Relaxed structures: Pd4AuSn

Films of Pd4AuSn with (100) faces were cut to different thicknesses. Each has the bulk's composition, and bare surfaces. Indices refer to the conventional cell of the ordered crystal (C2/m). The in-plane lattice was held at the bulk's, and all atoms relaxed.

The (100) surface of Pd4AuSn (C2/m), 4.2 Å film, relaxed in r2SCAN:
6
Lattice="5.8125 0 0 0 3.9407 0 0 0 15.7879" pbc="T T F"
Pd 2.855 0 6.57
Pd 5.684 0 6.57
Au 1.363 1.97 7.894
Sn 4.269 1.97 7.894
Pd 2.855 0 9.218
Pd 5.684 0 9.218

The (100) surface of Pd4AuSn (C2/m), 4.2 Å film, relaxed in PBEsol:
6
Lattice="5.7433 0 0 0 3.9278 0 0 0 15.7879" pbc="T T F"
Pd 2.81 0 6.579
Pd 5.627 0 6.579
Au 1.347 1.964 7.894
Sn 4.218 1.964 7.894
Pd 2.81 0 9.209
Pd 5.627 0 9.209

The (100) surface of Pd4AuSn (C2/m), 8.4 Å film, relaxed in r2SCAN:
12
Lattice="5.8125 0 0 0 3.9407 0 0 0 19.9662" pbc="T T F"
Pd 2.831 0 6.579
Pd 5.638 0 6.594
Au 1.32 1.97 7.834
Sn 4.234 1.97 7.863
Pd 2.769 0 9.277
Pd 5.692 0 9.317
Pd 4.209 1.97 10.649
Pd 1.32 1.97 10.689
Au 2.77 0 12.132
Sn 5.668 0 12.103
Pd 1.258 1.97 13.387
Pd 4.263 1.97 13.372

The (100) surface of Pd4AuSn (C2/m), 8.4 Å film, relaxed in PBEsol:
12
Lattice="5.7433 0 0 0 3.9278 0 0 0 19.9662" pbc="T T F"
Pd 2.782 0 6.605
Pd 5.587 0 6.623
Au 1.304 1.964 7.863
Sn 4.182 1.964 7.869
Pd 2.733 0 9.288
Pd 5.628 0 9.33
Pd 4.156 1.964 10.637
Pd 1.308 1.964 10.678
Au 2.736 0 12.104
Sn 5.602 0 12.097
Pd 4.196 1.964 13.343
Pd 1.258 1.964 13.361

The (100) surface of Pd4AuSn (C2/m), 16.7 Å film, relaxed in r2SCAN:
24
Lattice="5.8125 0 0 0 3.9407 0 0 0 28.3228" pbc="T T F"
Pd 2.798 0 6.548
Pd 5.61 0 6.553
Au 1.292 1.97 7.801
Sn 4.199 1.97 7.825
Pd 2.745 0 9.257
Pd 5.652 0 9.269
Pd 1.261 1.97 10.672
Pd 4.187 1.97 10.66
Au 2.715 0 12.056
Sn 5.614 0 12.054
Pd 1.23 1.97 13.449
Pd 4.163 1.97 13.456
Pd 2.652 0 14.867
Pd 5.586 0 14.874
Sn 1.201 1.97 16.269
Au 4.101 1.97 16.267
Pd 2.628 0 17.663
Pd 5.555 0 17.65
Pd 1.164 1.97 19.053
Pd 4.071 1.97 19.066
Sn 2.616 0 20.497
Au 5.523 0 20.522
Pd 1.205 1.97 21.77
Pd 4.017 1.97 21.774

The (100) surface of Pd4AuSn (C2/m), 16.7 Å film, relaxed in PBEsol:
24
Lattice="5.7433 0 0 0 3.9278 0 0 0 28.3228" pbc="T T F"
Pd 2.753 0 6.611
Pd 5.561 0 6.614
Au 1.279 1.964 7.863
Sn 4.153 1.964 7.867
Pd 2.71 0 9.302
Pd 5.591 0 9.315
Pd 1.255 1.964 10.696
Pd 4.132 1.964 10.684
Au 2.683 0 12.073
Sn 5.549 0 12.072
Pd 1.221 1.964 13.459
Pd 4.105 1.964 13.466
Pd 2.63 0 14.857
Pd 5.513 0 14.864
Au 4.052 1.964 16.25
Sn 1.185 1.964 16.25
Pd 2.602 0 17.639
Pd 5.479 0 17.627
Pd 1.144 1.964 19.008
Pd 4.024 1.964 19.02
Sn 2.581 0 20.456
Au 5.455 0 20.46
Pd 1.173 1.964 21.709
Pd 3.982 1.964 21.712
